Computed properties of HfTi2Cu3 (P-3m1)

This crystal was built from HfTi2Zn3 (P-3m1) by replacing Zn by Cu.

We optimised the atoms and lattice with plane-wave r2SCAN in our DFT code, keeping the symmetry. We then ran the hybrid HSE06 (our DFT code) on the result. For comparison we relaxed it with PBEsol (our DFT code).

Computing times, on virtual CPUs of a shared AMD EPYC server
Method | k-points | One run
r2SCAN (our DFT code) | 9×9×6 | 99 s on 1 CPU
r2SCAN (VASP) | 9×9×6 | not given
PBEsol (our DFT code) | 9×9×6 | 59 s on 1 CPU
MS-B86bl (VASP) | 9×9×6 | not given
r2SCAN+D3(BJ) (our DFT code) | 9×9×6 | 54 s on 1 CPU
HSE06 (our DFT code) | 7×7×5 | 2.5 min on 6 CPUs
One run is the wall time to compute the 6-atom cell from scratch, at fixed geometry with those k-points, plus any analysis of its bands, orbitals and charges, which differs between methods.

A machine-learned potential finds that this structure, once disturbed, distorts and gains at least 13 meV per atom. r2SCAN tends to overstate a metal's moments. HSE06 tends to make a metal's bands too wide and its moments too large, so a GGA is often nearer to measurement. The density of states is a broadened average over interpolated bands, and can be 20% or more from the value at the Fermi level itself. Bulk HfTi2Cu3 was computed with parallel spins. At its relaxed geometry under PBEsol, one antiparallel start ends within 15 meV per magnetic atom, so the true order is left open. That test may not hold for r2SCAN, which finds much larger moments.

Trigonal, P-3m1 (No. 164), with a = 4.421 Å, c = 5.400 Å
Ti 2d (1/3, 2/3, 0.350)
Cu 1b (0, 0, 1/2), 2d (2/3, 1/3, 0.158)
Hf 1a (0, 0, 0)

Property | r2SCAN | HSE06 | PBEsol
Formation energy (eV/atom) | −0.103 | n/a | −0.064
Spin moment per atom (μB) | 0.48 | 0.52 | 0.39
Volume per atom (Å³) | 15.23 | n/a | 14.89
Bulk modulus (GPa) | n/a | n/a | 140
Density of states at E_F (states/eV per atom) | 0.61 | 0.41 | 0.93
Shear modulus (GPa) | n/a | n/a | 33

It has no band gap in r2SCAN. It has none in HSE06 either. All-electron LDA in the program FLEUR disagrees on the density of states at E_F, giving 1.39 states/eV per atom.

At 0 K, PBEsol finds no imaginary vibration at the zone centre, though the machine-learned potential PET-OMat-S finds it unstable, with imaginary vibration in a supercell of 48 atoms (down to 44i cm⁻¹).